Computed properties of ScAlPAs (Cm)

ScAlPAs was built from InAlPAs (Cm; itself made from InP by substitution) by replacing In by Sb, then replacing Sb by Sc.

Method
VASP relaxed the cell in r2SCAN, with PBE PAW potentials (Al, P, Sc_sv, As), a 450 eV cutoff, Gaussian smearing of 0.02 eV. That geometry also served for the hybrid HSE06 (VASP). A copy was also relaxed with PBEsol (VASP).

Computing times, on virtual CPUs of a shared AMD EPYC server
Method | k-points | One run
r2SCAN (VASP) | 6×6×4 | not given
PBEsol (VASP) | 6×6×4 | not given
MS2 (GPAW) | 6×6×4 | 7.1 min on 8 CPUs
SCAN+rVV10 (VASP) | 6×6×4 | not given
HSE06 (VASP) | 4×4×2 | not given
One run is the wall time to compute the 8-atom cell from scratch, at fixed geometry with those k-points, plus any analysis of its bands, orbitals and charges, which differs between methods.

The formation energy's elemental references include orthorhombic P. Optical values are for the mean permittivity over polarisations, from direct transitions, broadened by 0.1 eV or more, and lack excitons, local fields and phonons. They have a k-mesh of their own (10×10×6), which can leave them a few per cent off. For HSE06 they come from the transitions of r2SCAN, all moved by the difference between the direct gaps, which can jump by a few tenths of an eV where that gap changes its k-point or its bands. The onset of absorption is not the band gap. In tests on known crystals, it was typically 23% too low in PBEsol and 8% too low in r2SCAN, but 9% too high with the hybrid HSE06.

Properties
Band gap (eV): r2SCAN gives 0.41, HSE06 gives 0.74, PBEsol gives 0.13
Formation energy (eV/atom): r2SCAN gives −0.870, PBEsol gives −0.716
Volume per atom (Å³): r2SCAN gives 20.95, PBEsol gives 19.89
Onset of strong absorption (10 per μm), in eV: r2SCAN gives 1.46, HSE06 gives 1.72, PBEsol gives 1.06
Reflectance at 589 nm (%): r2SCAN gives 44.2, HSE06 gives 40.9, PBEsol gives 50.7

In r2SCAN the gap is direct; the valence edge is mainly As p, P p and Sc d; the conduction edge is mainly Sc d.

Stability
At 0 K, the machine-learned potential PET-OMat-S+D3(BJ) finds no imaginary vibration in a supercell of 64 atoms.

Structure
Monoclinic, Cm (No. 8), with a = 13.764 Å, b = 3.923 Å, c = 6.373 Å, β = 103.1°
Al 2a (0.5017, 0, 0.594), 2a (0.7579, 0, 0.168)
P 2a (0.3508, 0, 0.334), 2a (0.7991, 0, 0.835)
As 2a (0.0592, 0, 0.802), 2a (0.6023, 0, 0.292)
Sc 2a (0.9672, 0, 0.124), 2a (0.2118, 0, 0.601)